Relaxed structures: Ca5Pb3

In Ca5Pb3, one Pb atom in 12 was replaced by Ga, Ag or In. All runs used one cell of 32 atoms, in which the atoms and the lattice relaxed.

Ca5Pb3 (P63/mcm), relaxed in r2SCAN (our DFT code):
{"group": "P6_3/mcm", "cell": {"a": 9.421, "c": 6.901}, "sites": [["Ca", "4d", "1/3", "2/3", 0], ["Ca", "6g", 0, 0.272, 0.25], ["Pb", "6g", 0, 0.3834, 0.75]]}

Ca5Pb3 (P63/mcm), relaxed in PBEsol (our DFT code):
{"group": "P6_3/mcm", "cell": {"a": 9.356, "c": 6.768}, "sites": [["Ca", "4d", "1/3", "2/3", 0], ["Ca", "6g", 0, 0.2675, 0.25], ["Pb", "6g", 0, 0.3867, 0.75]]}

Ca5Pb3 (P63/mcm), relaxed in HSE06 (our DFT code):
{"group": "P6_3/mcm", "cell": {"a": 9.46, "c": 6.918}, "sites": [["Ca", "4d", "1/3", "2/3", 0], ["Ca", "6g", 0, 0.2687, 0.25], ["Pb", "6g", 0, 0.3859, 0.75]]}

Ca5Pb3 (P63/mcm), relaxed in HSE12s (our DFT code):
{"group": "P6_3/mcm", "cell": {"a": 9.477, "c": 6.933}, "sites": [["Ca", "4d", "1/3", "2/3", 0], ["Ca", "6g", 0, 0.2687, 0.25], ["Pb", "6g", 0, 0.3858, 0.75]]}

Ca5Pb3 (P63/mcm), relaxed in LDA (CP2K):
{"group": "P6_3/mcm", "cell": {"a": 9.209, "c": 6.688}, "sites": [["Ca", "4d", "1/3", "2/3", 0], ["Ca", "6g", 0, 0.2678, 0.25], ["Pb", "6g", 0, 0.3869, 0.75]]}

Ga substituting for Pb in Ca5Pb3 (P63/mcm), 1 in 12, relaxed in r2SCAN (our DFT code):
{"group": "Amm2", "cell": {"a": 13.759, "b": 16.283, "c": 9.402}, "sites": [["Ca", "2a", 0, 0, 0.2652], ["Ca", "2b", 0.5, 0, 0.2794], ["Ca", "4c", 0.2566, 0, 0.7281], ["Ca", "4d", 0, 0.1318, 0.8609], ["Ca", "4e", 0.5, 0.1385, 0.8622], ["Ca", "8f", 0.1218, 0.1657, 0.5015], ["Ca", "8f", 0.2545, 0.1358, 0.1366], ["Ca", "8f", 0.3731, 0.1666, 0.501], ["Ga", "2a", 0, 0, 0.596], ["Pb", "2b", 0.5, 0, 0.6257], ["Pb", "4c", 0.2343, 0, 0.3867], ["Pb", "4d", 0, 0.1971, 0.1956], ["Pb", "4e", 0.5, 0.1868, 0.1883], ["Pb", "8f", 0.2409, 0.1916, 0.8085]]}

Ga substituting for Pb in Ca5Pb3 (P63/mcm), 1 in 12, relaxed in PBEsol (our DFT code):
{"group": "Amm2", "cell": {"a": 13.484, "b": 16.166, "c": 9.338}, "sites": [["Ca", "2a", 0, 0, 0.2743], ["Ca", "2b", 0.5, 0, 0.2637], ["Ca", "4c", 0.2469, 0, 0.7329], ["Ca", "4d", 0, 0.1353, 0.8654], ["Ca", "4e", 0.5, 0.129, 0.8634], ["Ca", "8f", 0.1268, 0.1664, 0.5008], ["Ca", "8f", 0.2478, 0.133, 0.1336], ["Ca", "8f", 0.3778, 0.1653, 0.5012], ["Ga", "2b", 0.5, 0, 0.5956], ["Pb", "2a", 0, 0, 0.6213], ["Pb", "4c", 0.2622, 0, 0.3894], ["Pb", "4d", 0, 0.1899, 0.191], ["Pb", "4e", 0.5, 0.1979, 0.1964], ["Pb", "8f", 0.2574, 0.1939, 0.8064]]}

Ga substituting for Pb in Ca5Pb3 (P63/mcm), 1 in 12, relaxed in HSE06 (our DFT code):
{"group": "Amm2", "cell": {"a": 13.792, "b": 16.358, "c": 9.444}, "sites": [["Ca", "2a", 0, 0, 0.2771], ["Ca", "2b", 0.5, 0, 0.2617], ["Ca", "4c", 0.2434, 0, 0.7301], ["Ca", "4d", 0, 0.1377, 0.8622], ["Ca", "4e", 0.5, 0.1293, 0.8649], ["Ca", "8f", 0.1273, 0.1665, 0.5003], ["Ca", "8f", 0.2438, 0.1342, 0.1348], ["Ca", "8f", 0.3784, 0.1653, 0.5022], ["Ga", "2b", 0.5, 0, 0.5933], ["Pb", "2a", 0, 0, 0.6252], ["Pb", "4c", 0.267, 0, 0.3879], ["Pb", "4d", 0, 0.1869, 0.1874], ["Pb", "4e", 0.5, 0.2003, 0.2001], ["Pb", "8f", 0.262, 0.1932, 0.807]]}

Ga substituting for Pb in Ca5Pb3 (P63/mcm), 1 in 12, relaxed in HSE12s (our DFT code):
{"group": "Amm2", "cell": {"a": 13.819, "b": 16.39, "c": 9.461}, "sites": [["Ca", "2a", 0, 0, 0.2767], ["Ca", "2b", 0.5, 0, 0.2622], ["Ca", "4c", 0.2438, 0, 0.7304], ["Ca", "4d", 0, 0.1375, 0.8626], ["Ca", "4e", 0.5, 0.1292, 0.865], ["Ca", "8f", 0.1272, 0.1664, 0.5003], ["Ca", "8f", 0.2443, 0.1341, 0.1347], ["Ca", "8f", 0.3783, 0.1652, 0.502], ["Ga", "2b", 0.5, 0, 0.5942], ["Pb", "2a", 0, 0, 0.6248], ["Pb", "4c", 0.266, 0, 0.3878], ["Pb", "4d", 0, 0.1874, 0.1878], ["Pb", "4e", 0.5, 0.2, 0.1996], ["Pb", "8f", 0.2615, 0.1933, 0.8069]]}

Ga substituting for Pb in Ca5Pb3 (P63/mcm), 1 in 12, relaxed in LDA (CP2K):
{"group": "Amm2", "cell": {"a": 13.333, "b": 15.921, "c": 9.191}, "sites": [["Ca", "2a", 0, 0, 0.2756], ["Ca", "2b", 0.5, 0, 0.2611], ["Ca", "4c", 0.2445, 0, 0.733], ["Ca", "4d", 0, 0.1353, 0.8665], ["Ca", "4e", 0.5, 0.1306, 0.8613], ["Ca", "8f", 0.1265, 0.1663, 0.5016], ["Ca", "8f", 0.2489, 0.1337, 0.1347], ["Ca", "8f", 0.3774, 0.1663, 0.5001], ["Ga", "2b", 0.5, 0, 0.5941], ["Pb", "2a", 0, 0, 0.6215], ["Pb", "4c", 0.2633, 0, 0.3902], ["Pb", "4d", 0, 0.1903, 0.1927], ["Pb", "4e", 0.5, 0.1961, 0.1934], ["Pb", "8f", 0.2552, 0.1931, 0.807]]}

Ag substituting for Pb in Ca5Pb3 (P63/mcm), 1 in 12, relaxed in r2SCAN (our DFT code):
{"group": "Amm2", "cell": {"a": 13.869, "b": 16.161, "c": 9.412}, "sites": [["Ag", "2a", 0, 0, 0.6156], ["Ca", "2a", 0, 0, 0.2649], ["Ca", "2b", 0.5, 0, 0.2768], ["Ca", "4c", 0.2542, 0, 0.7231], ["Ca", "4d", 0, 0.1309, 0.8759], ["Ca", "4e", 0.5, 0.1386, 0.858], ["Ca", "8f", 0.1255, 0.1666, 0.502], ["Ca", "8f", 0.2606, 0.1353, 0.1352], ["Ca", "8f", 0.3743, 0.1657, 0.4982], ["Pb", "2b", 0.5, 0, 0.623], ["Pb", "4c", 0.2346, 0, 0.3805], ["Pb", "4d", 0, 0.2008, 0.2042], ["Pb", "4e", 0.5, 0.187, 0.1826], ["Pb", "8f", 0.2375, 0.191, 0.8075]]}

Ag substituting for Pb in Ca5Pb3 (P63/mcm), 1 in 12, relaxed in PBEsol (our DFT code):
{"group": "Amm2", "cell": {"a": 13.565, "b": 16.062, "c": 9.35}, "sites": [["Ag", "2a", 0, 0, 0.6121], ["Ca", "2a", 0, 0, 0.2636], ["Ca", "2b", 0.5, 0, 0.273], ["Ca", "4c", 0.25, 0, 0.7278], ["Ca", "4d", 0, 0.1275, 0.878], ["Ca", "4e", 0.5, 0.1357, 0.8611], ["Ca", "8f", 0.1247, 0.1654, 0.5021], ["Ca", "8f", 0.2568, 0.1326, 0.1321], ["Ca", "8f", 0.3739, 0.166, 0.498], ["Pb", "2b", 0.5, 0, 0.6192], ["Pb", "4c", 0.2389, 0, 0.3838], ["Pb", "4d", 0, 0.2019, 0.205], ["Pb", "4e", 0.5, 0.1895, 0.1853], ["Pb", "8f", 0.239, 0.1933, 0.8053]]}

Ag substituting for Pb in Ca5Pb3 (P63/mcm), 1 in 12, relaxed in HSE06 (our DFT code):
{"group": "Amm2", "cell": {"a": 13.917, "b": 16.228, "c": 9.463}, "sites": [["Ag", "2a", 0, 0, 0.6153], ["Ca", "2a", 0, 0, 0.2624], ["Ca", "2b", 0.5, 0, 0.2754], ["Ca", "4c", 0.2545, 0, 0.7244], ["Ca", "4d", 0, 0.1289, 0.8812], ["Ca", "4e", 0.5, 0.1376, 0.8588], ["Ca", "8f", 0.1258, 0.1662, 0.5017], ["Ca", "8f", 0.2611, 0.1339, 0.1332], ["Ca", "8f", 0.3742, 0.1656, 0.4976], ["Pb", "2b", 0.5, 0, 0.6225], ["Pb", "4c", 0.2348, 0, 0.381], ["Pb", "4d", 0, 0.204, 0.2077], ["Pb", "4e", 0.5, 0.1876, 0.1826], ["Pb", "8f", 0.2357, 0.1924, 0.8057]]}

Ag substituting for Pb in Ca5Pb3 (P63/mcm), 1 in 12, relaxed in HSE12s (our DFT code):
{"group": "Amm2", "cell": {"a": 13.944, "b": 16.266, "c": 9.48}, "sites": [["Ag", "2a", 0, 0, 0.6152], ["Ca", "2a", 0, 0, 0.262], ["Ca", "2b", 0.5, 0, 0.275], ["Ca", "4c", 0.2544, 0, 0.7248], ["Ca", "4d", 0, 0.1287, 0.8813], ["Ca", "4e", 0.5, 0.1374, 0.8591], ["Ca", "8f", 0.1258, 0.1664, 0.5015], ["Ca", "8f", 0.2607, 0.1338, 0.1331], ["Ca", "8f", 0.3742, 0.1657, 0.4977], ["Pb", "2b", 0.5, 0, 0.6221], ["Pb", "4c", 0.2354, 0, 0.3813], ["Pb", "4d", 0, 0.2038, 0.2074], ["Pb", "4e", 0.5, 0.1878, 0.183], ["Pb", "8f", 0.2361, 0.1924, 0.8057]]}

Ag substituting for Pb in Ca5Pb3 (P63/mcm), 1 in 12, relaxed in LDA (CP2K):
{"group": "Amm2", "cell": {"a": 13.392, "b": 15.823, "c": 9.201}, "sites": [["Ag", "2b", 0.5, 0, 0.6119], ["Ca", "2a", 0, 0, 0.2734], ["Ca", "2b", 0.5, 0, 0.2636], ["Ca", "4c", 0.25, 0, 0.7276], ["Ca", "4d", 0, 0.1357, 0.8617], ["Ca", "4e", 0.5, 0.1288, 0.8756], ["Ca", "8f", 0.126, 0.1659, 0.4986], ["Ca", "8f", 0.2439, 0.1331, 0.1329], ["Ca", "8f", 0.3752, 0.1661, 0.5016], ["Pb", "2a", 0, 0, 0.619], ["Pb", "4c", 0.2616, 0, 0.3842], ["Pb", "4d", 0, 0.1898, 0.1864], ["Pb", "4e", 0.5, 0.2002, 0.2028], ["Pb", "8f", 0.2596, 0.1928, 0.8058]]}

In substituting for Pb in Ca5Pb3 (P63/mcm), 1 in 12, relaxed in r2SCAN (our DFT code):
{"group": "Amm2", "cell": {"a": 13.766, "b": 16.385, "c": 9.407}, "sites": [["Ca", "2a", 0, 0, 0.2807], ["Ca", "2b", 0.5, 0, 0.2508], ["Ca", "4c", 0.2416, 0, 0.7295], ["Ca", "4d", 0, 0.138, 0.8647], ["Ca", "4e", 0.5, 0.1368, 0.8592], ["Ca", "8f", 0.1263, 0.1662, 0.503], ["Ca", "8f", 0.2479, 0.1364, 0.1383], ["Ca", "8f", 0.3767, 0.1695, 0.4988], ["In", "2b", 0.5, 0, 0.5959], ["Pb", "2a", 0, 0, 0.6257], ["Pb", "4c", 0.2695, 0, 0.3891], ["Pb", "4d", 0, 0.1875, 0.1921], ["Pb", "4e", 0.5, 0.1938, 0.19], ["Pb", "8f", 0.2543, 0.1907, 0.8094]]}

In substituting for Pb in Ca5Pb3 (P63/mcm), 1 in 12, relaxed in PBEsol (our DFT code):
{"group": "Amm2", "cell": {"a": 13.505, "b": 16.255, "c": 9.344}, "sites": [["Ca", "2a", 0, 0, 0.2764], ["Ca", "2b", 0.5, 0, 0.249], ["Ca", "4c", 0.2446, 0, 0.7343], ["Ca", "4d", 0, 0.1344, 0.869], ["Ca", "4e", 0.5, 0.1346, 0.8604], ["Ca", "8f", 0.126, 0.1653, 0.5032], ["Ca", "8f", 0.2507, 0.1338, 0.1354], ["Ca", "8f", 0.3761, 0.1695, 0.498], ["In", "2b", 0.5, 0, 0.5949], ["Pb", "2a", 0, 0, 0.6216], ["Pb", "4c", 0.2661, 0, 0.3918], ["Pb", "4d", 0, 0.1915, 0.1961], ["Pb", "4e", 0.5, 0.194, 0.1898], ["Pb", "8f", 0.2503, 0.1928, 0.8073]]}

In substituting for Pb in Ca5Pb3 (P63/mcm), 1 in 12, relaxed in HSE06 (our DFT code):
{"group": "Amm2", "cell": {"a": 13.816, "b": 16.442, "c": 9.451}, "sites": [["Ca", "2a", 0, 0, 0.2781], ["Ca", "2b", 0.5, 0, 0.2504], ["Ca", "4c", 0.2423, 0, 0.7299], ["Ca", "4d", 0, 0.1381, 0.8626], ["Ca", "4e", 0.5, 0.133, 0.8652], ["Ca", "8f", 0.127, 0.1662, 0.5014], ["Ca", "8f", 0.2432, 0.1347, 0.1358], ["Ca", "8f", 0.3774, 0.1685, 0.5009], ["In", "2b", 0.5, 0, 0.5941], ["Pb", "2a", 0, 0, 0.6258], ["Pb", "4c", 0.2714, 0, 0.3892], ["Pb", "4d", 0, 0.1861, 0.1887], ["Pb", "4e", 0.5, 0.1991, 0.1987], ["Pb", "8f", 0.2603, 0.1926, 0.8075]]}

In substituting for Pb in Ca5Pb3 (P63/mcm), 1 in 12, relaxed in HSE12s (our DFT code):
{"group": "Amm2", "cell": {"a": 13.848, "b": 16.478, "c": 9.469}, "sites": [["Ca", "2a", 0, 0, 0.2781], ["Ca", "2b", 0.5, 0, 0.2503], ["Ca", "4c", 0.2424, 0, 0.7307], ["Ca", "4d", 0, 0.1373, 0.8641], ["Ca", "4e", 0.5, 0.1335, 0.8641], ["Ca", "8f", 0.1268, 0.1661, 0.5018], ["Ca", "8f", 0.2452, 0.1346, 0.1358], ["Ca", "8f", 0.3772, 0.1686, 0.5001], ["In", "2b", 0.5, 0, 0.5947], ["Pb", "2a", 0, 0, 0.6253], ["Pb", "4c", 0.2701, 0, 0.3894], ["Pb", "4d", 0, 0.1874, 0.1905], ["Pb", "4e", 0.5, 0.1979, 0.1963], ["Pb", "8f", 0.2581, 0.1926, 0.8076]]}

In substituting for Pb in Ca5Pb3 (P63/mcm), 1 in 12, relaxed in LDA (CP2K):
{"group": "Amm2", "cell": {"a": 13.346, "b": 16.004, "c": 9.2}, "sites": [["Ca", "2a", 0, 0, 0.2769], ["Ca", "2b", 0.5, 0, 0.2487], ["Ca", "4c", 0.2437, 0, 0.7339], ["Ca", "4d", 0, 0.1349, 0.8687], ["Ca", "4e", 0.5, 0.1347, 0.8601], ["Ca", "8f", 0.126, 0.1655, 0.5032], ["Ca", "8f", 0.2506, 0.1342, 0.1358], ["Ca", "8f", 0.3762, 0.1695, 0.498], ["In", "2b", 0.5, 0, 0.5946], ["Pb", "2a", 0, 0, 0.6219], ["Pb", "4c", 0.2664, 0, 0.3918], ["Pb", "4d", 0, 0.1912, 0.1958], ["Pb", "4e", 0.5, 0.1939, 0.1897], ["Pb", "8f", 0.2507, 0.1925, 0.8076]]}
